Relaxed structures: SrPdSb

One point defect at a time was put into SrPdSb: Sr vacancy; Sb vacancy. The perfect cell has 30 atoms. Its lattice was held, and the atoms relaxed.

A neutral Sr vacancy in SrPdSb (I41md), 30-atom cell, relaxed in r2SCAN:
29
Lattice="9.0731 -4.5366 0 4.5366 9.0731 0 -6.8048 -2.2683 7.9124" pbc="T T T"
Sr 4.572 0.005 0.004
Sr 4.501 4.531 0.004
Sr 9.073 4.549 0.002
Sr 4.537 9.061 0.002
Sb 6.875 -2.246 1.298
Sb 11.271 2.246 1.298
Sb 2.201 2.272 1.309
Sb 6.872 2.264 1.309
Sb 6.805 6.805 1.338
Pd 6.805 -4.537 2.609
Pd 6.793 0.001 2.648
Pd 2.28 4.536 2.648
Pd 2.273 0.016 2.684
Pd 6.8 4.521 2.684
Sr 4.537 2.268 3.949
Sr 0.005 -2.282 3.983
Sr 4.532 -2.255 3.983
Sr 0.003 2.278 3.962
Sr 9.07 2.259 3.962
Sb -2.268 0 5.245
Sb 2.269 -4.522 5.325
Sb 2.267 -0.014 5.325
Sb 6.808 0.006 5.268
Sb 2.265 4.531 5.268
Pd -0.017 -4.577 6.603
Pd -4.512 -0.066 6.606
Pd 4.554 0.041 6.603
Pd -0.024 0.066 6.606
Pd 0 4.537 6.615

A neutral Sr vacancy in SrPdSb (I41md), 30-atom cell, relaxed in PBEsol:
29
Lattice="8.9681 -4.484 0 4.484 8.9681 0 -6.7261 -2.242 7.8554" pbc="T T T"
Sr 4.52 0.01 0.005
Sr 4.448 4.474 0.005
Sb 6.83 -2.211 1.282
Sb 6.827 2.232 1.294
Sb 11.106 2.211 1.282
Sb 2.141 2.252 1.294
Sb 6.726 6.726 1.336
Pd 6.726 -4.484 2.584
Pd 6.716 0.002 2.635
Pd 2.253 4.482 2.635
Pd 2.242 0.02 2.669
Pd 6.726 4.464 2.669
Sr -0.004 -2.256 3.94
Sr 4.488 -2.228 3.94
Sr 0.006 2.247 3.946
Sr 4.484 2.242 3.911
Sr 8.962 2.237 3.946
Sb -2.242 0 5.198
Sb 6.733 -0.002 5.231
Sb 2.235 4.486 5.231
Sb 2.244 -4.456 5.291
Sb 2.24 -0.028 5.291
Pd -0.019 -4.529 6.557
Pd -4.455 -0.072 6.561
Pd 4.504 0.045 6.557
Pd -0.029 0.072 6.561
Pd 0 4.484 6.58
Sr 2.246 2.269 7.851
Sr -2.246 6.7 7.851

A neutral Sb vacancy in SrPdSb (I41md), 30-atom cell, relaxed in r2SCAN:
29
Lattice="9.0731 -4.5366 0 4.5366 9.0731 0 -6.8048 -2.2683 7.9124" pbc="T T T"
Sr 4.537 0 0.062
Sb 6.823 -2.264 1.266
Sb 2.25 2.264 1.266
Sb 6.878 2.253 1.371
Sb 6.731 6.82 1.371
Pd 6.8 -4.422 2.697
Pd 2.244 0.039 2.679
Pd 6.829 -0.039 2.679
Pd 2.273 4.422 2.697
Pd 6.805 4.537 2.65
Sr -0.041 -2.27 3.976
Sr 4.559 -2.247 3.959
Sr 4.514 2.247 3.959
Sr 0 2.268 3.955
Sr 9.114 2.27 3.976
Sb 2.268 -4.537 5.251
Sb -2.274 -0.048 5.285
Sb 2.19 -0.039 5.322
Sb 6.883 0.039 5.322
Sb 2.274 4.584 5.285
Pd 4.537 0 6.386
Pd 0.014 -4.536 6.569
Pd -4.55 -0.001 6.569
Pd -0.047 -0.009 6.666
Pd 0.047 4.546 6.666
Sr 2.292 -2.275 7.909
Sr -2.257 2.228 7.886
Sr 2.257 2.309 7.886
Sr 6.781 2.275 7.909

A neutral Sb vacancy in SrPdSb (I41md), 30-atom cell, relaxed in PBEsol:
29
Lattice="8.9681 -4.484 0 4.484 8.9681 0 -6.7261 -2.242 7.8554" pbc="T T T"
Sr 8.994 0.004 0
Sr 13.427 4.48 0
Sr 4.484 0 0.057
Sb 6.745 -2.248 1.266
Sb 2.224 2.248 1.266
Sb 6.763 2.226 1.357
Sb 6.689 6.742 1.357
Pd 6.726 4.484 2.634
Pd 6.727 -4.414 2.667
Pd 2.22 0.04 2.659
Pd 6.748 -0.04 2.659
Pd 2.241 4.414 2.667
Sr -0.044 -2.25 3.924
Sr 4.511 -2.224 3.934
Sr 0 2.242 3.924
Sr 4.457 2.224 3.934
Sr 9.012 2.25 3.924
Sb 2.242 -4.484 5.218
Sb -2.245 -0.044 5.246
Sb 2.245 4.528 5.246
Sb 2.169 -0.043 5.274
Sb 6.8 0.043 5.274
Pd 4.484 0 6.375
Pd 0.009 -4.486 6.535
Pd -4.493 0.002 6.535
Pd -0.042 -0.009 6.617
Pd 0.042 4.493 6.617
Sr -2.244 2.221 7.832
Sr 2.244 2.263 7.832
